Relaxed structures: Hf2ZrN2

In Hf2ZrN2, one N atom in 14 (site 1 of 2) was replaced by C or O. All runs used one cell of 35 atoms, in which the atoms and the lattice relaxed.

Hf2ZrN2 (R3m), relaxed in HSE06:
{"group": "R3m", "cell": {"a": 3.211, "c": 23.695}, "sites": [["Hf", "3a", 0, 0, 0.7778], ["Hf", "3a", 0, 0, 0.9998], ["N", "3a", 0, 0, 0.4959], ["N", "3a", 0, 0, 0.6143], ["Zr", "3a", 0, 0, 0.2233]]}

C substituting for N (site 1 of 2) in Hf2ZrN2 (R3m), 1 in 14, relaxed in r2SCAN:
{"group": "R3", "cell": {"a": 8.537, "c": 23.707}, "sites": [["C", "3a", 0, 0, 0.3321], ["Hf", "3a", 0, 0, 0.4923], ["Hf", "3a", 0, 0, 0.7145], ["Hf", "9b", 0.0476, 0.8099, 0.1591], ["Hf", "9b", 0.0487, 0.8052, 0.38], ["Hf", "9b", 0.1417, 0.4284, 0.7144], ["Hf", "9b", 0.1424, 0.4293, 0.4921], ["N", "3a", 0, 0, 0.2098], ["N", "9b", 0.0458, 0.8099, 0.996], ["N", "9b", 0.0466, 0.8086, 0.8759], ["N", "9b", 0.1435, 0.43, 0.329], ["N", "9b", 0.1445, 0.4297, 0.2093], ["Zr", "3a", 0, 0, 0.9373], ["Zr", "9b", 0.048, 0.8102, 0.6038], ["Zr", "9b", 0.1419, 0.4274, 0.9376]]}

C substituting for N (site 1 of 2) in Hf2ZrN2 (R3m), 1 in 14, relaxed in PBEsol:
{"group": "R3", "cell": {"a": 8.464, "c": 23.557}, "sites": [["C", "3a", 0, 0, 0.9545], ["Hf", "3a", 0, 0, 0.5711], ["Hf", "3a", 0, 0, 0.7935], ["Hf", "9b", 0.0464, 0.2381, 0.2378], ["Hf", "9b", 0.0467, 0.2376, 0.4603], ["Hf", "9b", 0.1387, 0.7151, 0.5722], ["Hf", "9b", 0.1432, 0.7142, 0.7933], ["N", "3a", 0, 0, 0.0752], ["N", "9b", 0.047, 0.2367, 0.6239], ["N", "9b", 0.048, 0.237, 0.7426], ["N", "9b", 0.1422, 0.7133, 0.0759], ["N", "9b", 0.1432, 0.7126, 0.957], ["Zr", "3a", 0, 0, 0.3484], ["Zr", "9b", 0.0478, 0.2394, 0.0149], ["Zr", "9b", 0.1435, 0.7145, 0.3486]]}

C substituting for N (site 1 of 2) in Hf2ZrN2 (R3m), 1 in 14, relaxed in HSE06:
{"group": "R3", "cell": {"a": 8.529, "c": 23.659}, "sites": [["C", "3a", 0, 0, 0.6681], ["Hf", "3a", 0, 0, 0.2857], ["Hf", "3a", 0, 0, 0.5071], ["Hf", "9b", 0.0459, 0.2367, 0.1744], ["Hf", "9b", 0.0468, 0.2384, 0.9526], ["Hf", "9b", 0.1381, 0.7157, 0.2872], ["Hf", "9b", 0.1434, 0.7144, 0.5073], ["N", "3a", 0, 0, 0.7894], ["N", "9b", 0.0467, 0.2367, 0.3382], ["N", "9b", 0.0483, 0.237, 0.4569], ["N", "9b", 0.1416, 0.7133, 0.7903], ["N", "9b", 0.1431, 0.7124, 0.6713], ["Zr", "3a", 0, 0, 0.0625], ["Zr", "9b", 0.0479, 0.2394, 0.7289], ["Zr", "9b", 0.1437, 0.7148, 0.0628]]}

O substituting for N (site 1 of 2) in Hf2ZrN2 (R3m), 1 in 14, relaxed in r2SCAN:
{"group": "R3", "cell": {"a": 8.48, "c": 23.822}, "sites": [["Hf", "3a", 0, 0, 0.2048], ["Hf", "3a", 0, 0, 0.4284], ["Hf", "9b", 0.0476, 0.8077, 0.098], ["Hf", "9b", 0.0479, 0.8095, 0.8726], ["Hf", "9b", 0.1428, 0.4283, 0.4285], ["Hf", "9b", 0.1436, 0.4278, 0.2063], ["N", "3a", 0, 0, 0.9254], ["N", "9b", 0.0486, 0.8098, 0.5907], ["N", "9b", 0.0487, 0.8095, 0.7093], ["N", "9b", 0.1412, 0.4265, 0.0432], ["N", "9b", 0.1419, 0.4282, 0.9245], ["O", "3a", 0, 0, 0.0409], ["Zr", "3a", 0, 0, 0.6517], ["Zr", "9b", 0.0467, 0.8085, 0.3185], ["Zr", "9b", 0.1408, 0.4262, 0.6505]]}

O substituting for N (site 1 of 2) in Hf2ZrN2 (R3m), 1 in 14, relaxed in PBEsol:
{"group": "R3", "cell": {"a": 8.413, "c": 23.675}, "sites": [["Hf", "3a", 0, 0, 0.1428], ["Hf", "3a", 0, 0, 0.3661], ["Hf", "9b", 0.0477, 0.2384, 0.8095], ["Hf", "9b", 0.0487, 0.2385, 0.0318], ["Hf", "9b", 0.1409, 0.7145, 0.1402], ["Hf", "9b", 0.143, 0.7146, 0.3655], ["N", "3a", 0, 0, 0.6455], ["N", "9b", 0.0471, 0.2385, 0.3132], ["N", "9b", 0.048, 0.2396, 0.1955], ["N", "9b", 0.1427, 0.7151, 0.5292], ["N", "9b", 0.1431, 0.7153, 0.6469], ["O", "3a", 0, 0, 0.5306], ["Zr", "3a", 0, 0, 0.9199], ["Zr", "9b", 0.0481, 0.2405, 0.5876], ["Zr", "9b", 0.1419, 0.7135, 0.9197]]}

O substituting for N (site 1 of 2) in Hf2ZrN2 (R3m), 1 in 14, relaxed in HSE06:
{"group": "R3", "cell": {"a": 8.474, "c": 23.765}, "sites": [["Hf", "3a", 0, 0, 0.2865], ["Hf", "3a", 0, 0, 0.5096], ["Hf", "9b", 0.0477, 0.2382, 0.9528], ["Hf", "9b", 0.0493, 0.2391, 0.1743], ["Hf", "9b", 0.141, 0.7138, 0.2833], ["Hf", "9b", 0.1427, 0.7146, 0.5082], ["N", "3a", 0, 0, 0.7882], ["N", "9b", 0.0469, 0.2383, 0.4558], ["N", "9b", 0.0479, 0.2402, 0.3381], ["N", "9b", 0.1428, 0.7154, 0.6722], ["N", "9b", 0.1433, 0.7153, 0.7898], ["O", "3a", 0, 0, 0.6741], ["Zr", "3a", 0, 0, 0.0624], ["Zr", "9b", 0.048, 0.2404, 0.7303], ["Zr", "9b", 0.1418, 0.7133, 0.0623]]}
